Crystal record: CoPt2Cu (R3m)

CoPt2Cu was modelled from CoPt2Ni (R3m; itself made from Ni by substitution) by replacing Ni by Cu.

We optimised the atoms and lattice with plane-wave PBEsol in VASP, keeping the symmetry. We then ran rSCAN (VASP) on the result. For comparison we relaxed it with the machine-learned potential PET-OMat-S.

Computing times, on virtual CPUs of a shared server
Method | k-points | One run
PBEsol (VASP) | 16×16×16 | 3.9 min on 4 CPUs
rSCAN (VASP) | 16×16×16 | 9.4 min on 6 CPUs
PET-OMat-S | n/a | under 1 s on 1 CPU
One run is the wall time to compute the 4-atom cell from scratch, at fixed geometry with those k-points, plus any analysis of its bands, orbitals and charges, which differs between methods.

The plasma energy is the unscreened one, from the bands' slopes on the Fermi surface, which was sampled on a fine grid of its own, and not on the k-mesh. It is not the plasmon's energy, which is shifted by transitions between bands. Among metals that have been measured, Drude fits to optical data mostly come within 10% of such values for simple and noble metals. They are up to about 40% lower for transition metals and their compounds, and lower still for strongly correlated ones. The mean over directions is a root mean square. Spin-orbit coupling can matter with Pt: in tests on metals with 5d elements, it lowered the plasma energy by 5% typically and 17% at most. Bulk CoPt2Cu was computed with parallel spins. At its relaxed geometry under PBEsol, one antiparallel start ends about 235 meV per magnetic atom higher, and no other order was tried.

The crystal is trigonal (R3m). Its primitive cell in extended XYZ format, in Å:
4
Lattice="1.338 2.3175 0 -1.338 2.3175 0 0 -1.545 8.564" pbc="T T T"
Co 0 1.545 4.209
Cu 0 3.09 2.25
Pt 0 0 0.12
Pt 0 0 6.267

Formation energy (eV/atom): PBEsol gives 0.011, PET-OMat-S gives −0.011
Spin moment per atom (μB): PBEsol gives 0.55, rSCAN gives 0.56
Volume per atom (Å³): PBEsol gives 13.28, PET-OMat-S gives 13.80
Drude plasma energy (mean over directions), in eV: PBEsol gives 6.48

It has no band gap in PBEsol, and the states at the Fermi level are mainly Co d and Pt d.

At 0 K, PET-OMat-S finds no imaginary vibration in a supercell of 64 atoms.